Relaxed structures: Cs2IrCl4Br2

Films of Cs2IrCl4Br2 with (100) faces were cut to different thicknesses. Each has the bulk's composition, and bare surfaces. Indices refer to the conventional cell of the ordered crystal (I4/mmm). The in-plane lattice was held at the bulk's, and all atoms relaxed.

The (100) surface of Cs2IrCl4Br2 (I4/mmm), 3.7 Å film, spin-polarized, relaxed in r2SCAN:
9
Lattice="7.5702 0 0 0 9.9061 0 0 0 16.2869" pbc="T T F"
Cl 2.114 4.953 6.49
Cl 5.456 4.953 6.49
Br 3.785 2.478 8.143
Cs 0 2.777 8.143
Ir 3.785 4.953 8.143
Cs 0 7.129 8.143
Br 3.785 7.428 8.143
Cl 2.114 4.953 9.797
Cl 5.456 4.953 9.797

The (100) surface of Cs2IrCl4Br2 (I4/mmm), 3.7 Å film, spin-polarized, relaxed in PBEsol:
9
Lattice="7.4019 0 0 0 9.8934 0 0 0 16.2869" pbc="T T F"
Cl 2.055 4.947 6.504
Cl 5.347 4.947 6.504
Br 3.701 2.474 8.143
Cs 0 2.787 8.143
Ir 3.701 4.947 8.143
Cs 0 7.107 8.143
Br 3.701 7.42 8.143
Cl 2.055 4.947 9.783
Cl 5.347 4.947 9.783

The (100) surface of Cs2IrCl4Br2 (I4/mmm), 7.4 Å film, spin-polarized, relaxed in r2SCAN:
18
Lattice="7.5702 0 0 0 9.9061 0 0 0 19.9878" pbc="T T F"
Cl 2.112 4.953 6.519
Cl 5.458 4.953 6.519
Br 3.785 2.48 8.122
Ir 3.785 4.953 8.145
Br 3.785 7.426 8.122
Cs 0 2.613 8.183
Cs 0 7.293 8.183
Cl 2.13 4.953 9.832
Cl 5.44 4.953 9.832
Cl 1.655 0 10.155
Cl 5.915 0 10.155
Ir 0 0 11.843
Cs 3.785 2.34 11.805
Cs 3.785 7.566 11.805
Br 0 2.473 11.865
Br 0 7.433 11.865
Cl 1.673 0 13.469
Cl 5.897 0 13.469

The (100) surface of Cs2IrCl4Br2 (I4/mmm), 7.4 Å film, spin-polarized, relaxed in PBEsol:
18
Lattice="7.4019 0 0 0 9.8934 0 0 0 19.9878" pbc="T T F"
Cl 2.044 4.947 6.601
Cl 5.358 4.947 6.601
Br 3.701 2.479 8.17
Cs 0 2.625 8.238
Ir 3.701 4.947 8.21
Cs 0 7.269 8.238
Br 3.701 7.414 8.17
Cl 2.074 4.947 9.888
Cl 5.328 4.947 9.888
Cl 1.627 0 10.1
Cl 5.775 0 10.1
Cs 3.701 2.322 11.75
Cs 3.701 7.572 11.75
Ir 0 0 11.777
Br 0 2.467 11.817
Br 0 7.426 11.817
Cl 1.657 0 13.386
Cl 5.745 0 13.386

The (100) surface of Cs2IrCl4Br2 (I4/mmm), 14.8 Å film, spin-polarized, relaxed in r2SCAN:
36
Lattice="7.5702 0 0 0 9.9061 0 0 0 27.3897" pbc="T T F"
Cl 2.111 4.953 6.404
Cl 5.459 4.953 6.404
Br 3.785 2.482 8.026
Ir 3.785 4.953 8.027
Br 3.785 7.424 8.026
Cs 0 2.599 8.103
Cs 0 7.307 8.103
Cl 2.124 4.953 9.705
Cl 5.446 4.953 9.705
Cl 1.657 0 10.109
Cl 5.913 0 10.109
Ir 0 0 11.776
Br 0 2.474 11.792
Cs 3.785 2.481 11.816
Br 0 7.432 11.792
Cs 3.785 7.425 11.816
Cl 1.661 0 13.435
Cl 5.909 0 13.435
Cl 2.124 4.953 13.954
Cl 5.446 4.953 13.954
Cs 0 2.472 15.573
Br 3.785 2.479 15.598
Ir 3.785 4.953 15.614
Cs 0 7.435 15.573
Br 3.785 7.427 15.598
Cl 2.128 4.953 17.281
Cl 5.442 4.953 17.281
Cl 1.661 0 17.685
Cl 5.909 0 17.685
Cs 3.785 2.354 19.287
Cs 3.785 7.553 19.287
Ir 0 0 19.362
Br 0 2.471 19.364
Br 0 7.435 19.364
Cl 1.674 0 20.985
Cl 5.896 0 20.985

The (100) surface of Cs2IrCl4Br2 (I4/mmm), 14.8 Å film, spin-polarized, relaxed in PBEsol:
36
Lattice="7.4019 0 0 0 9.8934 0 0 0 27.3897" pbc="T T F"
Cl 2.043 4.947 6.578
Cl 5.359 4.947 6.578
Br 3.701 2.481 8.167
Cs 0 2.609 8.242
Ir 3.701 4.947 8.186
Cs 0 7.284 8.242
Br 3.701 7.412 8.167
Cl 2.066 4.947 9.85
Cl 5.336 4.947 9.85
Cl 1.635 0 10.155
Cl 5.767 0 10.155
Ir 0 0 11.812
Br 0 2.465 11.834
Br 0 7.428 11.834
Cs 3.701 2.459 11.861
Cs 3.701 7.435 11.861
Cl 1.642 0 13.459
Cl 5.76 0 13.459
Cl 2.059 4.947 13.931
Cl 5.343 4.947 13.931
Cs 0 2.488 15.528
Cs 0 7.406 15.528
Br 3.701 2.481 15.556
Ir 3.701 4.947 15.578
Br 3.701 7.412 15.556
Cl 2.066 4.947 17.234
Cl 5.336 4.947 17.234
Cl 1.635 0 17.54
Cl 5.767 0 17.54
Cs 3.701 2.338 19.148
Cs 3.701 7.556 19.148
Ir 0 0 19.204
Br 0 2.466 19.223
Br 0 7.428 19.223
Cl 1.658 0 20.812
Cl 5.744 0 20.812
